Crystal record: Y6Fe3Cu (P-3)

Y6Fe3Cu was modelled from Y3Ru2 (P63/m) by replacing Ru by Cu, then replacing 75% of the Cu by Fe in an ordered pattern.

PBEsol: plane-wave DFT (Quantum ESPRESSO), gave the structure
MACE-MPA-0: machine-learned potential, relaxed for itself

Computing times, on virtual CPUs of a shared server
Method | k-points | One run
PBEsol (Quantum ESPRESSO) | 5×5×6 | 4.9 min on 16 CPUs
MACE-MPA-0 | n/a | under 1 s on 1 CPU
One run is the wall time to compute the 10-atom cell from scratch, at fixed geometry with those k-points, plus any analysis of its bands, orbitals and charges, which differs between methods.

The density of states is a broadened average over interpolated bands, and can be 20% or more from the value at the Fermi level itself. The spins were started parallel, and another order may lie lower.

The crystal is trigonal (P-3). Its primitive cell in POSCAR format:
Y6Fe3Cu
1.0
-6.4748 0 3.7382
6.4748 0 3.7382
0 4.4443 0
Y Fe Cu
6 3 1
Direct
0.3003 0.9158 0.7558
0.6997 0.0842 0.2442
0.6155 0.6997 0.7558
0.3845 0.3003 0.2442
0.0842 0.3845 0.7558
0.9158 0.6155 0.2442
0.6667 0.3333 0.7557
0.3333 0.6667 0.2443
0 0 0
0 0 0.5

Property | PBEsol | MACE-MPA-0
Formation energy (eV/atom) | 0.117 | 0.085
Spin moment per atom (μB) | 0.10 | n/a
Volume per atom (Å³) | 21.51 | 23.09
Bulk modulus (GPa) | n/a | 54
Density of states within 0.4 eV of E_F (states/eV per atom) | 1.12 | n/a

It has no band gap in PBEsol, and the states at the Fermi level are mainly Fe d and Y d.

At 0 K, MACE-MPA-0 finds no imaginary vibration in a supercell of 80 atoms. In PBEsol it is unstable against its elements.